Relaxed structures: SnSiO4

The amount of Cl in SnSiO4 was varied, by putting it in place of one O atom (site 2 of 6) in cells of 36 and 18 atoms. In each cell the atoms and the lattice relaxed.

Cl substituting for O (site 2 of 6) in SnSiO4 (P2), 4.17% Cl, relaxed in PBEsol (VASP):
36
Lattice="5.3411 -0.7005 -5.8955 5.2099 1.0613 5.7226 -0.35 -7.6853 5.7267" pbc="T T T"
Sn 2.825 -0.467 -2.912
O 6.53 -1.582 -2.756
O 5.854 -3.905 -1.825
Si 6.646 -2.543 -1.422
O 9.038 0.115 -1.411
O 3.003 -2.599 -0.743
O 6.023 -1.784 -0.102
O 5.568 -6.779 0.068
Sn 9.159 -1.457 0.249
Sn 4.16 -1.402 0.337
Si 6.306 -5.683 1.016
O 8.865 0.399 1.024
O 5.316 -4.393 1.274
O 3.91 -2.345 2.119
O 9.11 -2.265 2.087
O 6.564 -6.275 2.523
Si 4.505 -3.78 2.537
Si 10.034 -3.46 2.757
Sn 2.59 0.45 2.88
O 6.509 -0.64 3.123
O 3.691 -4.776 3.478
O 9.134 -4.613 3.477
Cl 6.263 -3.457 3.899
O 3.589 -7.646 4.416
Si 6.669 -1.444 4.517
O 2.895 -1.977 4.883
Sn 8.924 -5.696 5.142
Sn 3.604 -5.757 5.253
O 5.715 -0.999 5.708
O 5.437 -5.628 5.923
O 2.372 -4.552 6.203
O 7.774 -4.491 6.234
O 3.256 -7.328 6.894
Si 6.324 -4.745 6.978
O 5.564 -3.362 7.389
O 6.556 -5.508 8.402

Cl substituting for O (site 2 of 6) in SnSiO4 (P2), 8.33% Cl, relaxed in PBEsol (VASP):
18
Lattice="-5.3704 -0.1249 -0.1486 -0.1788 -1.0055 -5.9449 -0.1976 -8.8647 -0.2263" pbc="T T T"
O -5.177 -8.074 -6.187
O -2.888 -6.965 -5.539
Sn -1.524 -2.693 -5.525
Si -4.421 -7.229 -5.019
O -1.867 -9.678 -4.904
O -5.243 -5.831 -4.709
O -1.463 -3.739 -3.767
O -4.379 -7.978 -3.567
Si -0.739 -5.097 -3.331
Sn -2.851 -9.18 -3.218
O -3.794 -1.923 -2.749
O -1.492 -6.148 -2.384
Cl -4.395 -4.705 -2.059
O -1.893 -9.006 -1.44
Si -3.828 -2.718 -1.353
O -2.389 -3.002 -0.673
Sn -1.507 -7.176 -0.609
O -4.856 -2.173 -0.26
